Relaxed structures: RbAlO2

Biaxial strain was applied to RbAlO2 in the (110) plane. Positive strain is tensile. The atoms and the rest of the lattice relaxed, so that the only stress is the imposed one.

RbAlO2 (Fd-3m), -1.5% biaxial strain in the (110) plane, relaxed in PBE (VASP):
{"group": "Imma", "cell": {"a": 5.652, "b": 5.791, "c": 7.993}, "sites": [["Al", "4e", 0, 0.25, 0.8764], ["O", "4a", 0, 0, 0], ["O", "4d", 0.25, 0.25, 0.75], ["Rb", "4e", 0, 0.25, 0.3765]]}

RbAlO2 (Fd-3m), +1.5% biaxial strain in the (110) plane, relaxed in PBE (VASP):
{"group": "Imma", "cell": {"a": 5.688, "b": 5.824, "c": 8.236}, "sites": [["Al", "4e", 0, 0.25, 0.8761], ["O", "4a", 0, 0, 0], ["O", "4d", 0.25, 0.25, 0.75], ["Rb", "4e", 0, 0.25, 0.3765]]}

RbAlO2 (Fd-3m), +3% biaxial strain in the (110) plane, relaxed in PBE (VASP):
{"group": "Imma", "cell": {"a": 5.641, "b": 5.91, "c": 8.358}, "sites": [["Al", "4e", 0, 0.25, 0.8769], ["O", "4a", 0, 0, 0], ["O", "4d", 0.25, 0.25, 0.75], ["Rb", "4e", 0, 0.25, 0.3781]]}

RbAlO2 (Fd-3m), +3% biaxial strain in the (110) plane, other dimensions held, relaxed in PBE (VASP):
{"group": "Imma", "cell": {"a": 5.738, "b": 5.91, "c": 8.358}, "sites": [["Al", "4e", 0, 0.25, 0.8761], ["O", "4a", 0, 0, 0], ["O", "4d", 0.25, 0.25, 0.75], ["Rb", "4e", 0, 0.25, 0.3773]]}
